Relaxed structures: In3AlPAs3

In In3AlPAs3, a fraction x of the In atoms was replaced by Ga. Every composition used one cell of 16 atoms with 6 of these sites, and the atoms and the lattice relaxed.

In3AlPAs3 (Pmm2), relaxed in r2SCAN (VASP):
{"group": "Pmm2", "cell": {"a": 4.191, "b": 4.206, "c": 11.91}, "sites": [["Al", "1c", 0.5, 0, 0.619], ["As", "1a", 0, 0, 0.995], ["As", "1d", 0.5, 0.5, 0.2588], ["As", "1d", 0.5, 0.5, 0.7301], ["In", "1b", 0, 0.5, 0.3909], ["In", "1b", 0, 0.5, 0.8634], ["In", "1c", 0.5, 0, 0.1272], ["P", "1a", 0, 0, 0.5157]]}

In3AlPAs3 (Pmm2), relaxed in PBEsol (VASP):
{"group": "Pmm2", "cell": {"a": 4.185, "b": 4.198, "c": 11.863}, "sites": [["Al", "1a", 0, 0, 0.6187], ["As", "1b", 0, 0.5, 0.2589], ["As", "1b", 0, 0.5, 0.7303], ["As", "1c", 0.5, 0, 0.9951], ["In", "1a", 0, 0, 0.1274], ["In", "1d", 0.5, 0.5, 0.391], ["In", "1d", 0.5, 0.5, 0.8635], ["P", "1c", 0.5, 0, 0.5152]]}

In2GaAlPAs3 (Fmm2), relaxed in r2SCAN (VASP):
{"group": "Fmm2", "cell": {"a": 8.246, "b": 8.259, "c": 23.305}, "sites": [["Al", "8b", 0.25, 0.25, 0.4406], ["As", "8c", 0, 0.241, 0.2553], ["As", "8d", 0.2351, 0, 0.3824], ["As", "8d", 0.2403, 0, 0.1177], ["Ga", "4a", 0, 0, 0.0552], ["Ga", "4a", 0, 0, 0.3172], ["In", "4a", 0, 0, 0.5535], ["In", "4a", 0, 0, 0.82], ["In", "8b", 0.25, 0.25, 0.1864], ["P", "8c", 0, 0.2352, 0.9946]]}

In2GaAlPAs3 (Fmm2), relaxed in PBEsol (VASP):
{"group": "Fmm2", "cell": {"a": 8.233, "b": 8.245, "c": 23.239}, "sites": [["Al", "8b", 0.25, 0.25, 0.4408], ["As", "8c", 0, 0.2417, 0.2551], ["As", "8d", 0.2345, 0, 0.3823], ["As", "8d", 0.2406, 0, 0.1177], ["Ga", "4a", 0, 0, 0.0554], ["Ga", "4a", 0, 0, 0.3167], ["In", "4a", 0, 0, 0.5532], ["In", "4a", 0, 0, 0.8203], ["In", "8b", 0.25, 0.25, 0.1863], ["P", "8c", 0, 0.2349, 0.9949]]}

In3Ga3Al2P2As6 (C2), relaxed in PBEsol (VASP):
{"group": "C2", "cell": {"a": 8.168, "b": 22.961, "c": 5.769, "beta": 134.86}, "sites": [["Al", "2a", 0, 0.4396, 0], ["Al", "2a", 0, 0.9421, 0], ["As", "4c", 0.2301, 0.1216, 0.4772], ["As", "4c", 0.231, 0.2512, 0.9852], ["As", "4c", 0.2367, 0.3811, 0.5058], ["Ga", "2a", 0, 0.1863, 0], ["Ga", "2b", 0, 0.0582, 0.5], ["Ga", "2b", 0, 0.3139, 0.5], ["In", "2a", 0, 0.6864, 0], ["In", "2b", 0, 0.5553, 0.5], ["In", "2b", 0, 0.8182, 0.5], ["P", "4c", 0.2371, 0.9961, 0.9686]]}

InGa5Al2P2As6 (Fmm2), relaxed in PBEsol (VASP):
{"group": "Fmm2", "cell": {"a": 8.013, "b": 8.014, "c": 22.638}, "sites": [["Al", "4a", 0, 0, 0.0606], ["Al", "4a", 0, 0, 0.5577], ["As", "8c", 0, 0.2384, 0.2465], ["As", "8d", 0.2389, 0, 0.3807], ["As", "8d", 0.2467, 0, 0.6217], ["Ga", "4a", 0, 0, 0.3138], ["Ga", "8b", 0.25, 0.25, 0.1843], ["Ga", "8b", 0.25, 0.25, 0.4429], ["In", "4a", 0, 0, 0.8135], ["P", "8c", 0, 0.2469, 0.0012]]}
